Relaxed structures: Co2RhNi3Mg6

Biaxial strain was applied to Co2RhNi3Mg6 in the (001) plane. Positive strain is tensile. Indices refer to the conventional cell of the ordered crystal (Immm). On the cubic axes of the simpler crystal in which Co and Rh aren't told apart, (001) is of the type {110}. The atoms and the rest of the lattice relaxed, so that the only stress is the imposed one.

Co2RhNi3Mg6 (Immm), relaxed in vdW-DF-cx (VASP):
{"group": "Immm", "cell": {"a": 4.273, "b": 6.037, "c": 12.817}, "sites": [["Co", "4j", 0, 0.5, 0.3328], ["Mg", "4h", 0, 0.2538, 0.5], ["Mg", "8l", 0, 0.2481, 0.1678], ["Ni", "2a", 0, 0, 0], ["Ni", "4i", 0, 0, 0.3332], ["Rh", "2d", 0, 0.5, 0]]}

Co2RhNi3Mg6 (Immm), relaxed in TM (VASP):
{"group": "Immm", "cell": {"a": 4.251, "b": 6.013, "c": 12.755}, "sites": [["Co", "4j", 0, 0.5, 0.333], ["Mg", "4h", 0, 0.2545, 0.5], ["Mg", "8l", 0, 0.2478, 0.1681], ["Ni", "2a", 0, 0, 0], ["Ni", "4i", 0, 0, 0.3334], ["Rh", "2d", 0, 0.5, 0]]}

Co2RhNi3Mg6 (Immm), relaxed in r2SCAN+SOC (our DFT code):
{"group": "Immm", "cell": {"a": 4.265, "b": 6.033, "c": 12.8}, "sites": [["Co", "4j", 0, 0.5, 0.3328], ["Mg", "4h", 0, 0.2537, 0.5], ["Mg", "8l", 0, 0.2481, 0.1677], ["Ni", "2a", 0, 0, 0], ["Ni", "4i", 0, 0, 0.3327], ["Rh", "2d", 0, 0.5, 0]]}

Co2RhNi3Mg6 (Immm), relaxed in BLYP (SIESTA):
{"group": "Immm", "cell": {"a": 4.359, "b": 6.159, "c": 13.076}, "sites": [["Co", "4j", 0, 0.5, 0.333], ["Mg", "4h", 0, 0.2535, 0.5], ["Mg", "8l", 0, 0.2482, 0.1678], ["Ni", "2a", 0, 0, 0], ["Ni", "4i", 0, 0, 0.3316], ["Rh", "2d", 0, 0.5, 0]]}

Co2RhNi3Mg6 (Immm), -2% biaxial strain in the (001) plane, relaxed in r2SCAN (our DFT code):
{"group": "Immm", "cell": {"a": 4.179, "b": 5.912, "c": 12.942}, "sites": [["Co", "4j", 0, 0.5, 0.3329], ["Mg", "4h", 0, 0.2543, 0.5], ["Mg", "8l", 0, 0.2484, 0.1678], ["Ni", "2a", 0, 0, 0], ["Ni", "4i", 0, 0, 0.3326], ["Rh", "2d", 0, 0.5, 0]]}

Co2RhNi3Mg6 (Immm), -2% biaxial strain in the (001) plane, relaxed in PBEsol (our DFT code):
{"group": "Immm", "cell": {"a": 4.174, "b": 5.898, "c": 12.92}, "sites": [["Co", "4j", 0, 0.5, 0.3329], ["Mg", "4h", 0, 0.2544, 0.5], ["Mg", "8l", 0, 0.2483, 0.1679], ["Ni", "2a", 0, 0, 0], ["Ni", "4i", 0, 0, 0.3331], ["Rh", "2d", 0, 0.5, 0]]}

Co2RhNi3Mg6 (Immm), -2% biaxial strain in the (001) plane, relaxed in r2SCAN+SOC (our DFT code):
{"group": "Immm", "cell": {"a": 4.18, "b": 5.912, "c": 12.941}, "sites": [["Co", "4j", 0, 0.5, 0.3329], ["Mg", "4h", 0, 0.2543, 0.5], ["Mg", "8l", 0, 0.2484, 0.1678], ["Ni", "2a", 0, 0, 0], ["Ni", "4i", 0, 0, 0.3326], ["Rh", "2d", 0, 0.5, 0]]}

Co2RhNi3Mg6 (Immm), -2% biaxial strain in the (001) plane, relaxed in HSE06 (our DFT code):
{"group": "Immm", "cell": {"a": 4.175, "b": 5.912, "c": 12.935}, "sites": [["Co", "4j", 0, 0.5, 0.333], ["Mg", "4h", 0, 0.2545, 0.5], ["Mg", "8l", 0, 0.2483, 0.1677], ["Ni", "2a", 0, 0, 0], ["Ni", "4i", 0, 0, 0.3324], ["Rh", "2d", 0, 0.5, 0]]}

Co2RhNi3Mg6 (Immm), -1% biaxial strain in the (001) plane, relaxed in r2SCAN (our DFT code):
{"group": "Immm", "cell": {"a": 4.222, "b": 5.972, "c": 12.872}, "sites": [["Co", "4j", 0, 0.5, 0.3329], ["Mg", "4h", 0, 0.2539, 0.5], ["Mg", "8l", 0, 0.2483, 0.1678], ["Ni", "2a", 0, 0, 0], ["Ni", "4i", 0, 0, 0.3326], ["Rh", "2d", 0, 0.5, 0]]}

Co2RhNi3Mg6 (Immm), -1% biaxial strain in the (001) plane, relaxed in PBEsol (our DFT code):
{"group": "Immm", "cell": {"a": 4.216, "b": 5.958, "c": 12.849}, "sites": [["Co", "4j", 0, 0.5, 0.3329], ["Mg", "4h", 0, 0.2541, 0.5], ["Mg", "8l", 0, 0.2482, 0.1679], ["Ni", "2a", 0, 0, 0], ["Ni", "4i", 0, 0, 0.3331], ["Rh", "2d", 0, 0.5, 0]]}

Co2RhNi3Mg6 (Immm), -1% biaxial strain in the (001) plane, relaxed in r2SCAN+SOC (our DFT code):
{"group": "Immm", "cell": {"a": 4.222, "b": 5.972, "c": 12.872}, "sites": [["Co", "4j", 0, 0.5, 0.3329], ["Mg", "4h", 0, 0.254, 0.5], ["Mg", "8l", 0, 0.2483, 0.1678], ["Ni", "2a", 0, 0, 0], ["Ni", "4i", 0, 0, 0.3327], ["Rh", "2d", 0, 0.5, 0]]}

Co2RhNi3Mg6 (Immm), -1% biaxial strain in the (001) plane, relaxed in HSE06 (our DFT code):
{"group": "Immm", "cell": {"a": 4.217, "b": 5.973, "c": 12.866}, "sites": [["Co", "4j", 0, 0.5, 0.3329], ["Mg", "4h", 0, 0.2542, 0.5], ["Mg", "8l", 0, 0.2482, 0.1677], ["Ni", "2a", 0, 0, 0], ["Ni", "4i", 0, 0, 0.3324], ["Rh", "2d", 0, 0.5, 0]]}

Co2RhNi3Mg6 (Immm), +1% biaxial strain in the (001) plane, relaxed in r2SCAN (our DFT code):
{"group": "Immm", "cell": {"a": 4.307, "b": 6.093, "c": 12.722}, "sites": [["Co", "4j", 0, 0.5, 0.3328], ["Mg", "4h", 0, 0.2533, 0.5], ["Mg", "8l", 0, 0.248, 0.1677], ["Ni", "2a", 0, 0, 0], ["Ni", "4i", 0, 0, 0.3327], ["Rh", "2d", 0, 0.5, 0]]}

Co2RhNi3Mg6 (Immm), +1% biaxial strain in the (001) plane, relaxed in PBEsol (our DFT code):
{"group": "Immm", "cell": {"a": 4.302, "b": 6.078, "c": 12.696}, "sites": [["Co", "4j", 0, 0.5, 0.3329], ["Mg", "4h", 0, 0.2534, 0.5], ["Mg", "8l", 0, 0.248, 0.1678], ["Ni", "2a", 0, 0, 0], ["Ni", "4i", 0, 0, 0.3331], ["Rh", "2d", 0, 0.5, 0]]}

Co2RhNi3Mg6 (Immm), +1% biaxial strain in the (001) plane, relaxed in r2SCAN+SOC (our DFT code):
{"group": "Immm", "cell": {"a": 4.308, "b": 6.093, "c": 12.722}, "sites": [["Co", "4j", 0, 0.5, 0.3328], ["Mg", "4h", 0, 0.2534, 0.5], ["Mg", "8l", 0, 0.248, 0.1677], ["Ni", "2a", 0, 0, 0], ["Ni", "4i", 0, 0, 0.3327], ["Rh", "2d", 0, 0.5, 0]]}

Co2RhNi3Mg6 (Immm), +1% biaxial strain in the (001) plane, relaxed in HSE06 (our DFT code):
{"group": "Immm", "cell": {"a": 4.302, "b": 6.093, "c": 12.691}, "sites": [["Co", "4j", 0, 0.5, 0.3327], ["Mg", "4h", 0, 0.2537, 0.5], ["Mg", "8l", 0, 0.2477, 0.1676], ["Ni", "2a", 0, 0, 0], ["Ni", "4i", 0, 0, 0.3326], ["Rh", "2d", 0, 0.5, 0]]}

Co2RhNi3Mg6 (Immm), +2% biaxial strain in the (001) plane, relaxed in r2SCAN (our DFT code):
{"group": "Immm", "cell": {"a": 4.35, "b": 6.153, "c": 12.639}, "sites": [["Co", "4j", 0, 0.5, 0.3328], ["Mg", "4h", 0, 0.253, 0.5], ["Mg", "8l", 0, 0.2479, 0.1676], ["Ni", "2a", 0, 0, 0], ["Ni", "4i", 0, 0, 0.3327], ["Rh", "2d", 0, 0.5, 0]]}

Co2RhNi3Mg6 (Immm), +2% biaxial strain in the (001) plane, relaxed in PBEsol (our DFT code):
{"group": "Immm", "cell": {"a": 4.344, "b": 6.138, "c": 12.616}, "sites": [["Co", "4j", 0, 0.5, 0.3329], ["Mg", "4h", 0, 0.253, 0.5], ["Mg", "8l", 0, 0.2479, 0.1678], ["Ni", "2a", 0, 0, 0], ["Ni", "4i", 0, 0, 0.3331], ["Rh", "2d", 0, 0.5, 0]]}

Co2RhNi3Mg6 (Immm), +2% biaxial strain in the (001) plane, relaxed in vdW-DF-cx (VASP):
{"group": "Immm", "cell": {"a": 4.359, "b": 6.158, "c": 12.658}, "sites": [["Co", "4j", 0, 0.5, 0.3328], ["Mg", "4h", 0, 0.2532, 0.5], ["Mg", "8l", 0, 0.2479, 0.1678], ["Ni", "2a", 0, 0, 0], ["Ni", "4i", 0, 0, 0.3332], ["Rh", "2d", 0, 0.5, 0]]}

Co2RhNi3Mg6 (Immm), +2% biaxial strain in the (001) plane, relaxed in TM (VASP):
{"group": "Immm", "cell": {"a": 4.336, "b": 6.132, "c": 12.594}, "sites": [["Co", "4j", 0, 0.5, 0.3328], ["Mg", "4h", 0, 0.2538, 0.5], ["Mg", "8l", 0, 0.2475, 0.168], ["Ni", "2a", 0, 0, 0], ["Ni", "4i", 0, 0, 0.3332], ["Rh", "2d", 0, 0.5, 0]]}

Co2RhNi3Mg6 (Immm), +2% biaxial strain in the (001) plane, relaxed in r2SCAN+SOC (our DFT code):
{"group": "Immm", "cell": {"a": 4.35, "b": 6.153, "c": 12.641}, "sites": [["Co", "4j", 0, 0.5, 0.3327], ["Mg", "4h", 0, 0.2531, 0.5], ["Mg", "8l", 0, 0.2479, 0.1677], ["Ni", "2a", 0, 0, 0], ["Ni", "4i", 0, 0, 0.3328], ["Rh", "2d", 0, 0.5, 0]]}

Co2RhNi3Mg6 (Immm), +2% biaxial strain in the (001) plane, relaxed in HSE06 (our DFT code):
{"group": "Immm", "cell": {"a": 4.345, "b": 6.154, "c": 12.617}, "sites": [["Co", "4j", 0, 0.5, 0.3326], ["Mg", "4h", 0, 0.2534, 0.5], ["Mg", "8l", 0, 0.2475, 0.1675], ["Ni", "2a", 0, 0, 0], ["Ni", "4i", 0, 0, 0.3327], ["Rh", "2d", 0, 0.5, 0]]}

Co2RhNi3Mg6 (Immm), +2% biaxial strain in the (001) plane, relaxed in BLYP (SIESTA):
{"group": "Immm", "cell": {"a": 4.446, "b": 6.283, "c": 12.905}, "sites": [["Co", "4j", 0, 0.5, 0.3329], ["Mg", "4h", 0, 0.2527, 0.5], ["Mg", "8l", 0, 0.2481, 0.1677], ["Ni", "2a", 0, 0, 0], ["Ni", "4i", 0, 0, 0.3315], ["Rh", "2d", 0, 0.5, 0]]}

Co2RhNi3Mg6 (Immm), +2% biaxial strain in the (001) plane, other dimensions held, relaxed in r2SCAN (our DFT code):
{"group": "Immm", "cell": {"a": 4.35, "b": 6.153, "c": 12.8}, "sites": [["Co", "4j", 0, 0.5, 0.3328], ["Mg", "4h", 0, 0.2529, 0.5], ["Mg", "8l", 0, 0.2482, 0.1675], ["Ni", "2a", 0, 0, 0], ["Ni", "4i", 0, 0, 0.3326], ["Rh", "2d", 0, 0.5, 0]]}

Co2RhNi3Mg6 (Immm), +2% biaxial strain in the (001) plane, other dimensions held, relaxed in PBEsol (our DFT code):
{"group": "Immm", "cell": {"a": 4.344, "b": 6.138, "c": 12.775}, "sites": [["Co", "4j", 0, 0.5, 0.3329], ["Mg", "4h", 0, 0.2529, 0.5], ["Mg", "8l", 0, 0.2482, 0.1677], ["Ni", "2a", 0, 0, 0], ["Ni", "4i", 0, 0, 0.333], ["Rh", "2d", 0, 0.5, 0]]}

Co2RhNi3Mg6 (Immm), +2% biaxial strain in the (001) plane, other dimensions held, relaxed in r2SCAN+SOC (our DFT code):
{"group": "Immm", "cell": {"a": 4.35, "b": 6.153, "c": 12.8}, "sites": [["Co", "4j", 0, 0.5, 0.3328], ["Mg", "4h", 0, 0.253, 0.5], ["Mg", "8l", 0, 0.2481, 0.1676], ["Ni", "2a", 0, 0, 0], ["Ni", "4i", 0, 0, 0.3326], ["Rh", "2d", 0, 0.5, 0]]}

Co2RhNi3Mg6 (Immm), +2% biaxial strain in the (001) plane, other dimensions held, relaxed in HSE06 (our DFT code):
{"group": "Immm", "cell": {"a": 4.345, "b": 6.154, "c": 12.782}, "sites": [["Co", "4j", 0, 0.5, 0.3326], ["Mg", "4h", 0, 0.2533, 0.5], ["Mg", "8l", 0, 0.2479, 0.1674], ["Ni", "2a", 0, 0, 0], ["Ni", "4i", 0, 0, 0.3324], ["Rh", "2d", 0, 0.5, 0]]}
